Crystal record: Sc2Co7B3 (P6/mmm)

The starting structure is that of Sm2Co7B3 (P6/mmm), with Sm replaced by Sc.

Method
VASP relaxed the atoms and the lattice in PBE, with PBE PAW potentials (B, Sc_sv, Co), a 520 eV cutoff, Gaussian smearing of 0.1 eV and 6×6×2 k-points along the computed cell's own vectors. The spins are collinear and spin–orbit coupling is left out, so no moment has an orbital part. An atom's moment is the part within a sphere round it, so the atoms' moments needn't add up to the cell's. In a test, such moments on V to Ni lay typically 0.2 to 0.4 μB from measured ordered moments. In a test, a search of spin orders like the one below ended with antiparallel spins for three in four known antiferromagnets, and with parallel ones for seven in eight ferromagnets.

Computing times, on virtual CPUs of a shared Intel Xeon server
Method | k-points | Work | Runs | Total CPU time
PBE (VASP) | 6×6×2 | 1 cell of 24 atoms, relaxed | 4 | 6.1 h
A total includes any relaxation, mostly from another method's geometry, and further runs for band edges, spin states, other properties or references, whose cells and meshes can differ.

A machine-learned potential finds that the relaxed structure, once disturbed, distorts and gains about 10 meV per atom or more. The PBE formation energy is against the pure elements, each relaxed by the same method, and has no fitted corrections. In a test on known compounds, such values lay typically 0.05 eV per atom from measured enthalpies, and over 0.18 in one case of ten. It doesn't show whether the crystal is stable against other compounds.

Structure
The crystal is hexagonal (P6/mmm). Its 24-atom cell in POSCAR format:
Sc2Co7B3
1.0
4.8932 0 0
-2.4466 4.2376 0
0 0 12.6656
B Sc Co
6 4 14
Direct
0.3333 0.6667 0.5
0.6667 0.3333 0.5
0.3333 0.6667 0.7315
0.6667 0.3333 0.7315
0.6667 0.3333 0.2685
0.3333 0.6667 0.2685
0 0 0
0 0 0.5
0 0 0.7381
0 0 0.2619
0.3333 0.6667 0
0.6667 0.3333 0
0.5 0 0.8459
0 0.5 0.8459
0.5 0.5 0.8459
0.5 0 0.1541
0 0.5 0.1541
0.5 0.5 0.1541
0.5 0 0.6158
0 0.5 0.6158
0.5 0.5 0.6158
0.5 0 0.3842
0 0.5 0.3842
0.5 0.5 0.3842

Spin moments in μB, in the same order of atoms:
PBE: −0.01 −0.01 −0.02 −0.02 −0.02 −0.02 −0.19 −0.02 −0.11 −0.11 1.60 1.60 0.74 0.74 0.74 0.74 0.74 0.74 0.12 0.12 0.12 0.12 0.12 0.12

Results
Net spin moment of the 24-atom cell: PBE gives 7.53 μB
Formation energy: PBE gives −0.426 eV/atom
Volume: PBE gives 10.94 Å³ per atom

In PBE the state given has parallel spins, and no gap or one of under 0.1 eV. Its spins started with sizes of 2.5 μB on Co. The crystal was first relaxed from a start with parallel spins, and two other patterns of signs were then tried at that geometry. The first state is the one given. The nearest other had no atom with a moment of 0.1 μB or more, with a net moment of 0.00 μB for this cell, and lay 28 meV per atom of Co above it. An order that wasn't tried may lie lower. The relaxation kept the symmetry of the atoms and their starting spins. Any distortions of under 0.02 Å were then averaged out.